Crystal record: Cu2HgSiSe2Te2 (Ama2)

Cu2HgSiSe2Te2 was built from Cu2HgSiSe2Te2 (Fmm2) by rearranging the Cu and Hg atoms into a pattern of space group Ama2.

How was it computed?
VASP relaxed the cell in r2SCAN, with PBE PAW potentials (Si, Cu, Se, Te, Hg), a 500 eV cutoff, Gaussian smearing of 0.1 eV. A copy was also relaxed with PBEsol (VASP) and the machine-learned potential PET-MAD-S 1.6.

Computing times, on virtual CPUs of a shared AMD EPYC server
Method | k-points | One run
r2SCAN (VASP) | 4×4×4 | not given
r2SCAN (GPAW) | 4×4×4 | 24 min on 8 CPUs
PBEsol (VASP) | 4×4×4 | not given
MS-PBEl (VASP) | 4×4×4 | not given
HSE06 (VASP) | 4×4×4 | not given
PET-MAD-S 1.6 | n/a | 1 s on 1 CPU
One run is the wall time to compute the 16-atom cell from scratch, at fixed geometry with those k-points, plus any analysis of its bands, orbitals and charges, which differs between methods. HSE06 (VASP) takes its exact exchange from every second k-point along each axis.

Where are the atoms?
The crystal is orthorhombic (Ama2). Its primitive cell in fractional coordinates:
a, b, c = 7.208, 7.208, 8.248 Å; α, β, γ = 90°, 90°, 108.68°
Si 0.2358 0.7688 0.5
Si 0.7312 0.2642 0
Cu 0.744 0.756 0.25
Cu 0.744 0.756 0.75
Cu 0.7175 0.2549 0.5
Cu 0.2451 0.7825 0
Hg 0.2604 0.2396 0.75
Hg 0.2604 0.2396 0.25
Se 0.1025 0.855 0.2627
Se 0.645 0.3975 0.7627
Se 0.1025 0.855 0.7373
Se 0.645 0.3975 0.2373
Te 0.6065 0.8795 0.5
Te 0.1016 0.4066 0
Te 0.0934 0.3984 0.5
Te 0.6205 0.8935 0

What does the calculation predict?
Method | Formation energy (eV/atom) | Volume per atom (Å³) | Bulk modulus (GPa)
r2SCAN | −0.199 | 25.37 | n/a
PBEsol | −0.133 | 24.78 | n/a
PET-MAD-S 1.6 | −0.201 | 25.36 | 56

It has no band gap in r2SCAN.

What is known of its stability?
At 0 K, PET-MAD-S 1.6 finds no imaginary vibration at the zone centre. In r2SCAN another ordering, of space group Fmm2, lies 39 meV/atom lower.